Relaxed structures from a DFT study of interstitial Ta in Si3N4 (P63/m)

They can include metastable forms and reference structures, such as a clean host or a free molecule. Learned potentials proposed many of the starting structures, and made any amorphous part.

A periodic cell (N48Si36Ta, charge +3, atomic moments summing to 1.5 μB), relaxed in r2SCAN:
85
Lattice="3.8028 -6.5866 5.8122 -7.6055 0 5.8122 -3.8028 -6.5866 -5.8122" pbc="T T T"
N -2.764 -8.792 -2.162
N -6.209 -6.384 -2.162
N -2.4 -4.602 -2.161
N -1.011 -11.023 -0.707
Si -3.589 -9.261 -0.714
N -5.183 -8.585 -0.719
N -9.018 -6.785 -0.706
N -1.373 -6.802 -0.717
Si -6.203 -5.434 -0.714
Si -1.581 -5.083 -0.713
N -4.819 -4.394 -0.717
N -1.344 -1.971 -0.708
Si -0.208 -10.524 0.748
N -7.591 -8.758 0.74
N -2.782 -8.759 0.735
N -0.017 -8.8 0.74
Si -5.985 -8.098 0.73
Si -8.987 -7.73 0.749
Si -1.393 -7.742 0.731
N -6.169 -6.386 0.733
N -2.421 -4.636 0.735
Si -3.996 -3.941 0.731
N -3.767 -2.22 0.74
Si -2.178 -1.525 0.746
Si -2.387 -12.032 2.202
Si -5.331 -11.592 2.228
N -3.763 -10.973 2.193
N -0.998 -11.015 2.198
Si -3.571 -9.25 2.185
N -5.18 -8.605 2.18
N -9.017 -6.801 2.2
N -1.356 -6.792 2.182
Si -6.2 -5.457 2.184
Si 1.307 -5.428 2.226
Si -9.202 -5.089 2.203
Si -1.601 -5.075 2.186
N -7.597 -4.429 2.194
N -4.837 -4.384 2.18
N -0.013 -4.379 2.193
Si -7.35 -2.762 2.228
Si 0.216 -2.658 2.201
N -1.358 -1.963 2.197
Si -0.191 -10.511 3.647
N -7.608 -8.803 3.626
N -2.768 -8.752 3.64
N 0.03 -8.793 3.627
Si -6.015 -8.126 3.619
Si -8.985 -7.752 3.647
Si -1.353 -7.754 3.621
N -6.169 -6.402 3.639
N -2.434 -4.628 3.641
Si -4.006 -3.901 3.62
N -3.797 -2.184 3.626
Si -2.198 -1.517 3.646
N -6.21 -11.206 3.661
Si -7.795 -10.505 3.679
Si 1.599 -8.105 3.678
N 1.416 -6.382 3.659
N -6.575 -2.194 3.661
Si -5.177 -1.17 3.68
Si -5.369 -11.647 5.126
N -3.777 -10.97 5.12
Si -3.591 -9.267 5.067
N -5.176 -8.567 5.084
N -1.392 -6.805 5.085
Si -6.207 -5.431 5.065
Si 1.376 -5.433 5.124
Si -1.575 -5.082 5.068
N -7.588 -4.417 5.119
N -4.81 -4.405 5.084
N -0.007 -4.393 5.118
Si -7.378 -2.7 5.125
Si -6.054 -8.182 6.517
Si -1.284 -7.758 6.519
Si -4.034 -3.839 6.516
N -6.205 -11.169 6.565
N -2.839 -8.63 6.568
N -6.031 -6.4 6.566
N 1.379 -6.395 6.563
N -2.501 -4.747 6.567
N -6.548 -2.214 6.564
Ta -3.789 -6.593 7.277
N -5.08 -8.437 7.99
N -1.55 -6.788 7.992
N -4.743 -4.557 7.989

A periodic cell (N48Si36Ta, charge +1, atomic moments summing to 1.3 μB), relaxed in r2SCAN:
85
Lattice="3.8028 -6.5866 5.8122 -7.6055 0 5.8122 -3.8028 -6.5866 -5.8122" pbc="T T T"
N -2.773 -8.784 -2.187
N -6.221 -6.398 -2.188
N -2.424 -4.617 -2.183
N -1.046 -10.956 -0.694
Si -3.584 -9.273 -0.733
N -5.166 -8.563 -0.732
N -8.974 -6.814 -0.709
N -1.407 -6.802 -0.729
Si -6.23 -5.448 -0.735
Si -1.596 -5.076 -0.731
N -4.827 -4.427 -0.733
N -1.406 -2.038 -0.689
Si -0.209 -10.502 0.746
N -7.606 -8.8 0.73
N -2.779 -8.774 0.721
N 0.012 -8.793 0.735
Si -6.01 -8.124 0.719
Si -8.979 -7.761 0.741
Si -1.376 -7.753 0.723
N -6.199 -6.398 0.716
N -2.44 -4.639 0.72
Si -4.022 -3.928 0.72
N -3.81 -2.208 0.74
Si -2.224 -1.537 0.742
Si -5.421 -11.654 2.143
Si 1.332 -5.43 2.14
Si -7.368 -2.713 2.134
Si -2.423 -12.027 2.18
N -3.818 -10.999 2.169
N -1.024 -11.007 2.189
Si -3.592 -9.278 2.163
N -5.181 -8.584 2.171
N -9.01 -6.806 2.184
N -1.384 -6.803 2.175
Si -6.223 -5.452 2.164
Si -9.202 -5.088 2.186
Si -1.603 -5.084 2.163
N -7.608 -4.412 2.174
N -4.832 -4.417 2.174
N -0.017 -4.386 2.165
Si 0.201 -2.669 2.182
N -1.377 -1.973 2.186
N -6.28 -11.294 3.641
Si -0.211 -10.509 3.636
N -7.603 -8.788 3.626
N -2.779 -8.78 3.611
N 0.015 -8.789 3.631
Si -6.008 -8.112 3.614
Si -1.379 -7.76 3.62
Si -8.988 -7.749 3.636
N -6.201 -6.395 3.616
N 1.507 -6.372 3.62
N -2.427 -4.643 3.614
Si -4.004 -3.946 3.618
N -3.786 -2.228 3.635
N -6.636 -2.112 3.632
Si -2.199 -1.53 3.637
Si -7.842 -10.487 3.667
Si 1.618 -8.133 3.658
Si -5.135 -1.184 3.66
Si -5.389 -11.682 5.108
N -3.814 -10.994 5.064
Si -3.593 -9.286 5.054
N -5.175 -8.57 5.065
N -1.401 -6.806 5.073
Si -6.232 -5.44 5.059
Si 1.39 -5.425 5.104
Si -1.579 -5.077 5.058
N -7.605 -4.401 5.069
N -4.827 -4.422 5.068
N 0.007 -4.406 5.059
Si -7.415 -2.69 5.109
N -6.233 -11.218 6.548
N -2.756 -8.831 6.494
Si -6.019 -8.105 6.505
Si -1.39 -7.775 6.508
N -6.236 -6.386 6.509
N 1.401 -6.395 6.539
N -2.397 -4.577 6.489
Si -3.994 -3.924 6.504
N -6.582 -2.192 6.544
N -5.128 -8.493 7.971
N -1.507 -6.828 7.993
N -4.772 -4.501 7.981
Ta -3.803 -6.6 8.712

A periodic cell (N48Si36Ta, charge -1), relaxed in r2SCAN:
85
Lattice="3.8028 -6.5866 5.8122 -7.6055 0 5.8122 -3.8028 -6.5866 -5.8122" pbc="T T T"
N -2.785 -8.762 -2.185
N -6.197 -6.383 -2.186
N -2.427 -4.619 -2.184
N -1.08 -10.89 -0.667
Si -3.584 -9.267 -0.731
N -5.169 -8.548 -0.732
N -8.887 -6.797 -0.667
N -1.422 -6.793 -0.731
Si -6.233 -5.438 -0.732
Si -1.592 -5.06 -0.729
N -4.818 -4.425 -0.731
N -1.438 -2.079 -0.67
N -7.601 -8.803 0.739
N -2.788 -8.752 0.725
N 0.014 -8.771 0.741
Si -6.014 -8.117 0.722
Si -1.374 -7.738 0.724
N -6.183 -6.384 0.722
N -2.437 -4.629 0.724
Si -4.022 -3.91 0.722
N -3.82 -2.192 0.738
Si -2.232 -1.534 0.749
Si -0.21 -10.476 0.751
Si -8.965 -7.756 0.751
Si -2.425 -12.013 2.183
N -3.819 -10.989 2.163
N -1.026 -10.985 2.196
Si -3.598 -9.271 2.166
N -5.179 -8.558 2.177
N -8.997 -6.795 2.196
N -1.409 -6.795 2.178
Si -6.229 -5.426 2.165
Si -9.19 -5.071 2.184
Si -1.582 -5.07 2.165
N -7.606 -4.376 2.163
N -4.821 -4.415 2.177
N 0.016 -4.401 2.164
Si 0.206 -2.682 2.184
N -1.385 -1.986 2.195
N -6.238 -11.255 3.643
Si -0.206 -10.493 3.64
N -7.606 -8.804 3.642
N -2.778 -8.778 3.609
N 0.015 -8.776 3.641
Si -6.022 -8.107 3.621
Si -8.981 -7.752 3.64
Si -1.379 -7.75 3.622
N -6.215 -6.382 3.608
N 1.456 -6.364 3.642
N -2.418 -4.605 3.609
Si -4.009 -3.908 3.62
N -3.819 -2.189 3.641
N -6.627 -2.148 3.643
Si -2.221 -1.522 3.639
Si -7.838 -10.542 3.673
Si 1.635 -8.107 3.672
Si -5.209 -1.118 3.672
Si -5.404 -11.689 5.107
N -3.817 -10.992 5.065
Si -3.593 -9.287 5.055
N -5.169 -8.554 5.063
N -1.418 -6.789 5.065
Si -6.245 -5.422 5.054
Si 1.414 -5.425 5.106
Si -1.571 -5.056 5.054
N -7.61 -4.376 5.066
N -4.822 -4.422 5.063
N 0.017 -4.398 5.065
Si -7.419 -2.654 5.107
N -2.724 -8.872 6.473
Si -6.004 -8.075 6.51
Si -1.413 -7.752 6.511
N -6.321 -6.38 6.472
N -2.364 -4.509 6.472
Si -3.99 -3.938 6.51
N -6.24 -11.21 6.554
N 1.418 -6.388 6.553
N -6.586 -2.168 6.553
Si -3.571 -9.225 7.945
Si -6.201 -5.472 7.945
Si -1.638 -5.071 7.945
N -5.169 -8.507 7.975
N -1.453 -6.812 7.974
N -4.781 -4.445 7.974
Ta -3.798 -6.59 8.717

A periodic cell (N48Si36Ta, charge -3), relaxed in r2SCAN:
85
Lattice="3.8028 -6.5866 5.8122 -7.6055 0 5.8122 -3.8028 -6.5866 -5.8122" pbc="T T T"
N -2.791 -8.766 -2.173
N -6.194 -6.379 -2.172
N -2.42 -4.614 -2.175
Si -3.585 -9.276 -0.722
N -5.171 -8.552 -0.729
N -1.426 -6.792 -0.732
Si -6.236 -5.435 -0.724
Si -1.584 -5.054 -0.726
N -4.818 -4.425 -0.73
N -1.081 -10.881 -0.632
N -8.887 -6.802 -0.637
N -1.445 -2.082 -0.645
N -7.606 -8.811 0.739
N -2.789 -8.752 0.723
N 0.021 -8.767 0.741
Si -6.021 -8.124 0.719
Si -1.37 -7.742 0.716
N -6.178 -6.386 0.725
N -2.435 -4.626 0.72
Si -4.021 -3.902 0.715
N -3.826 -2.186 0.737
Si -0.205 -10.474 0.771
Si -8.97 -7.763 0.773
Si -2.235 -1.532 0.767
Si -2.429 -12.009 2.194
N -3.829 -10.989 2.168
N -1.025 -10.983 2.214
Si -3.604 -9.274 2.157
N -5.186 -8.564 2.169
N -8.997 -6.793 2.213
N -1.412 -6.798 2.164
Si -6.223 -5.419 2.161
Si -9.179 -5.063 2.195
Si -1.579 -5.073 2.158
N -7.595 -4.364 2.168
N -4.815 -4.411 2.166
N 0.02 -4.414 2.165
Si 0.204 -2.692 2.196
N -1.388 -1.992 2.212
Si -0.199 -10.489 3.648
N -7.618 -8.816 3.637
N -2.779 -8.781 3.592
N 0.026 -8.774 3.636
Si -6.034 -8.116 3.609
Si -8.988 -7.76 3.644
Si -1.375 -7.755 3.61
N -6.214 -6.385 3.592
N -2.416 -4.599 3.591
Si -4.008 -3.896 3.608
N -3.824 -2.175 3.638
Si -2.225 -1.517 3.647
N -6.241 -11.26 3.662
Si -7.858 -10.568 3.674
Si 1.661 -8.107 3.669
N 1.467 -6.362 3.658
N -6.632 -2.14 3.665
Si -5.223 -1.094 3.676
Si -3.598 -9.289 5.037
N -5.173 -8.555 5.04
N -1.424 -6.789 5.039
Si -6.239 -5.414 5.033
Si -1.568 -5.059 5.037
N -4.817 -4.423 5.035
Si -5.418 -11.698 5.117
N -3.824 -10.995 5.066
Si 1.431 -5.431 5.12
N -7.604 -4.367 5.066
N 0.023 -4.406 5.065
Si -7.421 -2.636 5.121
N -2.723 -8.879 6.441
N -6.318 -6.375 6.444
N -2.357 -4.508 6.447
Si -5.99 -8.067 6.5
Si -1.429 -7.745 6.496
Si -3.987 -3.956 6.495
N -6.236 -11.209 6.577
N 1.424 -6.388 6.577
N -6.592 -2.166 6.581
Si -3.551 -9.202 7.944
Si -6.188 -5.492 7.941
Si -1.662 -5.07 7.947
N -4.776 -4.454 7.949
N -5.164 -8.501 7.955
N -1.466 -6.815 7.956
Ta -3.8 -6.589 8.718

A periodic cell (N48Si36Ta, charge +5), relaxed in r2SCAN:
85
Lattice="3.8028 -6.5866 5.8122 -7.6055 0 5.8122 -3.8028 -6.5866 -5.8122" pbc="T T T"
N -2.75 -8.8 -2.169
N -6.227 -6.389 -2.17
N -2.396 -4.582 -2.168
N -1.024 -10.976 -0.695
Si -3.58 -9.275 -0.722
N -5.181 -8.612 -0.721
N -8.972 -6.793 -0.693
N -1.347 -6.784 -0.721
Si -6.22 -5.432 -0.724
Si -1.572 -5.066 -0.721
N -4.844 -4.379 -0.721
N -1.377 -2.004 -0.695
N -7.584 -8.781 0.749
N 0.002 -8.78 0.748
N -2.774 -8.744 0.725
Si -5.984 -8.112 0.722
Si -1.379 -7.729 0.722
N -6.162 -6.396 0.723
N -2.435 -4.634 0.727
Si -4.011 -3.932 0.722
N -3.793 -2.211 0.749
Si -0.206 -10.499 0.758
Si -8.968 -7.741 0.758
Si -2.2 -1.534 0.757
Si -2.37 -12.036 2.196
Si -5.298 -11.558 2.183
N -3.747 -10.959 2.185
N -0.998 -11.006 2.197
Si -3.558 -9.231 2.175
N -5.197 -8.656 2.175
N -9.011 -6.8 2.197
N -1.3 -6.777 2.176
Si -6.194 -5.474 2.173
Si 1.266 -5.413 2.183
Si -9.216 -5.096 2.196
Si -1.62 -5.071 2.175
N -7.595 -4.445 2.184
N -0.029 -4.37 2.184
N -4.88 -4.338 2.175
Si -7.338 -2.802 2.183
Si 0.214 -2.64 2.197
N -1.364 -1.967 2.196
N -6.351 -11.414 3.594
Si -0.201 -10.518 3.649
N -7.603 -8.786 3.617
N 0.015 -8.794 3.617
N -2.782 -8.717 3.634
Si -6.011 -8.121 3.607
Si -8.987 -7.736 3.649
Si -1.357 -7.748 3.609
N -6.136 -6.402 3.633
N 1.668 -6.398 3.594
N -2.456 -4.656 3.633
Si -4.007 -3.904 3.608
N -3.788 -2.192 3.618
N -6.689 -1.96 3.593
Si -2.186 -1.52 3.648
Si -7.846 -10.452 3.69
Si 1.58 -8.174 3.69
Si -5.106 -1.147 3.692
Si -3.617 -9.233 5.05
Si -6.166 -5.421 5.049
Si -1.59 -5.118 5.049
Si -5.382 -11.676 5.132
N -3.804 -10.951 5.092
N -5.214 -8.612 5.062
N -1.329 -6.813 5.064
Si 1.41 -5.427 5.132
N -7.559 -4.397 5.09
N -0.006 -4.423 5.09
N -4.829 -4.348 5.063
Si -7.4 -2.669 5.132
Si -6.037 -8.169 6.491
Si -1.301 -7.746 6.493
Si -4.034 -3.857 6.493
N -6.215 -11.175 6.553
N -2.896 -8.532 6.584
N -5.921 -6.395 6.583
N 1.393 -6.4 6.553
N -2.556 -4.844 6.584
N -6.551 -2.197 6.554
N -5.068 -8.436 7.994
N -1.557 -6.772 7.996
Ta -3.791 -6.594 7.988
N -4.749 -4.566 7.995

A periodic cell (N48Si36Ta, charge -2, atomic moments summing to 0.3 μB), relaxed in r2SCAN:
85
Lattice="3.8028 -6.5866 5.8122 -7.6055 0 5.8122 -3.8028 -6.5866 -5.8122" pbc="T T T"
N -2.788 -8.765 -2.179
N -6.196 -6.381 -2.178
N -2.423 -4.616 -2.179
N -1.08 -10.889 -0.651
Si -3.584 -9.272 -0.727
N -5.17 -8.55 -0.73
N -8.889 -6.798 -0.652
N -1.424 -6.792 -0.732
Si -6.235 -5.436 -0.727
Si -1.587 -5.057 -0.727
N -4.817 -4.425 -0.731
N -1.439 -2.079 -0.656
N -7.604 -8.806 0.739
N -2.789 -8.753 0.724
N 0.017 -8.77 0.739
Si -6.018 -8.12 0.72
Si -1.372 -7.741 0.72
N -6.181 -6.385 0.724
N -2.436 -4.627 0.722
Si -4.021 -3.905 0.719
N -3.822 -2.188 0.738
Si -0.209 -10.476 0.761
Si -8.968 -7.759 0.762
Si -2.232 -1.533 0.759
Si -2.427 -12.011 2.19
N -3.826 -10.99 2.165
N -1.026 -10.983 2.206
Si -3.602 -9.274 2.162
N -5.182 -8.561 2.171
N -8.996 -6.794 2.206
N -1.41 -6.797 2.171
Si -6.227 -5.42 2.161
Si -9.185 -5.066 2.191
Si -1.579 -5.071 2.16
N -7.601 -4.368 2.165
N -4.818 -4.412 2.171
N 0.02 -4.408 2.164
Si 0.205 -2.687 2.191
N -1.387 -1.99 2.205
Si -0.202 -10.49 3.643
N -7.61 -8.811 3.64
N -2.777 -8.781 3.599
N 0.022 -8.774 3.639
Si -6.027 -8.111 3.614
Si -8.984 -7.757 3.643
Si -1.376 -7.753 3.615
N -6.215 -6.383 3.598
N 1.459 -6.363 3.649
N -2.416 -4.601 3.599
Si -4.007 -3.903 3.614
N -3.823 -2.182 3.64
Si -2.224 -1.52 3.644
N -6.238 -11.256 3.653
Si -7.847 -10.555 3.674
Si 1.651 -8.107 3.672
N -6.628 -2.145 3.653
Si -5.216 -1.106 3.675
Si -3.594 -9.287 5.044
Si -6.242 -5.419 5.043
Si -1.57 -5.058 5.046
N -4.819 -4.423 5.048
Si -5.411 -11.692 5.114
N -3.82 -10.993 5.066
N -5.17 -8.553 5.05
N -1.421 -6.789 5.051
Si 1.421 -5.43 5.113
N -7.607 -4.372 5.066
N 0.02 -4.402 5.066
Si -7.418 -2.646 5.114
N -2.723 -8.874 6.456
Si -5.997 -8.072 6.504
Si -1.421 -7.748 6.504
N -6.321 -6.379 6.457
N -2.363 -4.51 6.459
Si -3.99 -3.946 6.503
N -6.239 -11.211 6.567
N 1.421 -6.388 6.566
N -6.589 -2.167 6.568
Si -3.562 -9.21 7.944
Si -6.193 -5.484 7.941
Si -1.652 -5.07 7.944
N -5.169 -8.506 7.965
N -1.458 -6.814 7.967
N -4.779 -4.447 7.964
Ta -3.801 -6.589 8.72

A periodic cell (N48Si36Ta, atomic moments summing to 0.6 μB), relaxed in r2SCAN:
85
Lattice="3.8028 -6.5866 5.8122 -7.6055 0 5.8122 -3.8028 -6.5866 -5.8122" pbc="T T T"
N -2.779 -8.785 -2.183
N -6.208 -6.394 -2.184
N -2.421 -4.62 -2.182
N -1.059 -10.95 -0.678
Si -3.592 -9.273 -0.732
N -5.175 -8.562 -0.734
N -8.942 -6.802 -0.678
N -1.418 -6.809 -0.731
Si -6.223 -5.446 -0.733
Si -1.593 -5.081 -0.731
N -4.815 -4.431 -0.733
N -1.408 -2.05 -0.68
Si -0.212 -10.501 0.748
N -7.604 -8.797 0.731
N -2.79 -8.77 0.721
N 0.001 -8.794 0.731
Si -6.012 -8.12 0.719
Si -8.975 -7.759 0.748
Si -1.382 -7.754 0.721
N -6.187 -6.392 0.719
N -2.431 -4.641 0.721
Si -4.014 -3.928 0.72
N -3.805 -2.211 0.731
Si -2.221 -1.541 0.747
Si 1.398 -5.477 2.137
Si -7.375 -2.658 2.137
Si -2.425 -12.025 2.186
N -3.819 -10.999 2.166
N -1.024 -11.003 2.194
Si -3.599 -9.281 2.163
N -5.185 -8.582 2.17
N -9.003 -6.805 2.195
N -1.397 -6.807 2.172
Si -6.226 -5.437 2.163
Si -9.189 -5.08 2.188
Si -1.584 -5.084 2.164
N -7.603 -4.386 2.166
N -4.826 -4.415 2.172
N 0.015 -4.416 2.166
Si 0.206 -2.695 2.187
N -1.38 -1.994 2.193
N -6.248 -11.287 3.649
Si -0.204 -10.507 3.637
N -7.608 -8.815 3.634
N -2.779 -8.784 3.606
N 0.017 -8.789 3.633
Si -6.022 -8.12 3.613
Si -8.985 -7.764 3.638
Si -1.378 -7.763 3.614
N -6.208 -6.396 3.605
N 1.478 -6.375 3.648
N -2.424 -4.622 3.607
Si -4.009 -3.919 3.614
N -3.817 -2.198 3.633
N -6.639 -2.138 3.649
Si -2.219 -1.531 3.636
Si -7.836 -10.542 3.664
Si 1.627 -8.122 3.663
Si -5.2 -1.136 3.664
Si -5.382 -11.68 5.114
N -3.803 -10.994 5.068
Si -3.591 -9.287 5.052
N -5.176 -8.573 5.058
N -1.409 -6.803 5.06
Si -6.236 -5.441 5.052
Si 1.386 -5.428 5.113
Si -1.583 -5.073 5.053
N -7.607 -4.403 5.069
N -4.825 -4.425 5.059
N 0.002 -4.404 5.069
Si -7.412 -2.693 5.113
N -2.744 -8.837 6.479
Si -6.026 -8.106 6.498
Si -1.386 -7.773 6.499
N -6.268 -6.398 6.479
N -2.395 -4.565 6.48
Si -3.996 -3.921 6.499
N -6.232 -11.214 6.554
N 1.408 -6.398 6.553
N -6.583 -2.189 6.554
Si -1.627 -5.079 7.949
N -5.16 -8.5 7.964
N -1.478 -6.826 7.964
N -4.769 -4.474 7.964
Ta -3.803 -6.6 8.708

A periodic cell (N48Si36Ta, charge +2, atomic moments summing to 2 μB), relaxed in r2SCAN:
85
Lattice="3.8028 -6.5866 5.8122 -7.6055 0 5.8122 -3.8028 -6.5866 -5.8122" pbc="T T T"
N -2.764 -8.792 -2.188
N -6.221 -6.405 -2.189
N -2.423 -4.603 -2.187
N -1.028 -10.976 -0.713
Si -3.582 -9.276 -0.734
N -5.17 -8.58 -0.73
N -8.98 -6.815 -0.712
N -1.406 -6.795 -0.728
Si -6.23 -5.455 -0.735
Si -1.597 -5.071 -0.732
N -4.833 -4.428 -0.729
N -1.401 -2.011 -0.713
Si -0.206 -10.502 0.739
N -7.607 -8.807 0.74
N -2.773 -8.773 0.717
N 0.011 -8.791 0.74
Si -6.009 -8.13 0.721
Si -8.98 -7.764 0.74
Si -1.375 -7.746 0.722
N -6.199 -6.406 0.716
N -2.436 -4.622 0.718
Si -4.024 -3.926 0.722
N -3.813 -2.202 0.74
Si -2.223 -1.535 0.739
Si -5.351 -11.614 2.138
Si 1.314 -5.434 2.138
Si -7.37 -2.751 2.139
Si -2.4 -12.038 2.179
N -3.776 -10.984 2.172
N -1.012 -11.017 2.179
Si -3.581 -9.26 2.164
N -5.182 -8.597 2.175
N -9.023 -6.809 2.18
N -1.384 -6.796 2.177
Si -6.218 -5.463 2.164
Si -9.212 -5.096 2.181
Si -1.61 -5.078 2.165
N -7.612 -4.43 2.173
N -4.842 -4.409 2.176
N -0.019 -4.386 2.173
Si 0.205 -2.667 2.18
N -1.373 -1.976 2.178
N -6.292 -11.317 3.614
Si -0.222 -10.527 3.636
N -7.599 -8.771 3.627
N -2.791 -8.77 3.62
N -0.026 -8.803 3.627
Si -5.999 -8.105 3.62
Si -8.993 -7.738 3.636
Si -1.403 -7.75 3.621
N -6.188 -6.392 3.62
N 1.527 -6.399 3.613
N -2.43 -4.64 3.621
Si -4.008 -3.947 3.62
N -3.784 -2.228 3.627
N -6.643 -2.085 3.615
Si -2.193 -1.537 3.635
Si -7.84 -10.449 3.662
Si 1.548 -8.173 3.661
Si -5.116 -1.179 3.662
Si -5.387 -11.684 5.104
N -3.814 -10.996 5.06
Si -3.597 -9.285 5.061
N -5.18 -8.577 5.075
N -1.403 -6.805 5.077
Si -6.231 -5.437 5.06
Si 1.392 -5.43 5.102
Si -1.58 -5.08 5.061
N -7.604 -4.393 5.06
N -4.826 -4.42 5.076
N 0.01 -4.412 5.06
Si -7.414 -2.687 5.104
N -6.228 -11.21 6.537
N -2.774 -8.811 6.513
Si -6.022 -8.103 6.508
Si -1.392 -7.77 6.51
N -6.231 -6.385 6.513
N 1.402 -6.396 6.535
N -2.402 -4.604 6.513
Si -3.994 -3.927 6.508
N -6.582 -2.194 6.537
N -5.115 -8.47 7.998
N -1.527 -6.801 7.999
N -4.765 -4.528 7.998
Ta -3.802 -6.6 8.712

A periodic cell (N48Si36Ta, charge +4, atomic moments summing to 0.7 μB), relaxed in r2SCAN:
85
Lattice="3.8028 -6.5866 5.8122 -7.6055 0 5.8122 -3.8028 -6.5866 -5.8122" pbc="T T T"
N -2.754 -8.794 -2.172
N -6.221 -6.388 -2.173
N -2.399 -4.588 -2.171
N -1.016 -10.987 -0.707
Si -3.581 -9.272 -0.723
N -5.179 -8.602 -0.723
N -8.985 -6.795 -0.706
N -1.358 -6.787 -0.721
Si -6.218 -5.433 -0.724
Si -1.574 -5.068 -0.722
N -4.836 -4.387 -0.722
N -1.372 -1.99 -0.707
Si -0.203 -10.503 0.749
N -7.586 -8.778 0.746
N 0 -8.784 0.746
N -2.773 -8.748 0.725
Si -5.984 -8.11 0.724
Si -1.38 -7.731 0.726
N -6.168 -6.395 0.724
N -2.431 -4.63 0.726
Si -4.009 -3.933 0.725
N -3.788 -2.211 0.746
Si -2.197 -1.528 0.749
Si -8.973 -7.741 0.75
Si -2.369 -12.034 2.191
Si -5.293 -11.552 2.185
N -3.737 -10.957 2.185
N -0.991 -11.012 2.192
Si -3.557 -9.23 2.179
N -5.184 -8.628 2.178
N -9.018 -6.804 2.193
N -1.332 -6.78 2.18
Si -6.193 -5.475 2.178
Si 1.258 -5.412 2.184
Si -9.215 -5.1 2.193
Si -1.622 -5.069 2.179
N -7.598 -4.454 2.184
N -4.858 -4.367 2.179
N -0.036 -4.361 2.185
Si -7.336 -2.809 2.184
Si 0.212 -2.638 2.192
N -1.363 -1.958 2.191
N -6.3 -11.339 3.597
Si -0.2 -10.516 3.645
N -7.6 -8.783 3.621
N 0.011 -8.794 3.62
N -2.779 -8.727 3.641
Si -6.004 -8.117 3.617
Si -8.986 -7.738 3.646
Si -1.363 -7.745 3.618
N -6.147 -6.4 3.64
N 1.576 -6.39 3.596
N -2.447 -4.647 3.641
Si -4.006 -3.912 3.617
N -3.786 -2.197 3.62
N -6.65 -2.041 3.596
Si -2.188 -1.52 3.644
Si -7.828 -10.458 3.68
Si 1.575 -8.154 3.679
Si -5.12 -1.161 3.681
Si -5.38 -11.669 5.118
N -3.799 -10.96 5.093
Si -3.607 -9.243 5.065
N -5.202 -8.597 5.075
N -1.349 -6.809 5.076
Si -6.18 -5.425 5.064
Si 1.402 -5.428 5.117
Si -1.586 -5.104 5.066
N -7.569 -4.398 5.091
N -4.823 -4.367 5.076
N -0.002 -4.414 5.091
Si -7.395 -2.674 5.118
N -6.213 -11.18 6.548
Si -6.04 -8.154 6.502
Si -1.313 -7.756 6.503
N 1.396 -6.395 6.547
Si -4.02 -3.863 6.503
N -6.556 -2.195 6.547
N -2.857 -8.613 6.585
N -6.013 -6.389 6.583
N -2.504 -4.766 6.584
N -5.075 -8.449 7.995
N -1.542 -6.773 7.997
Ta -3.79 -6.594 7.975
N -4.757 -4.552 7.996
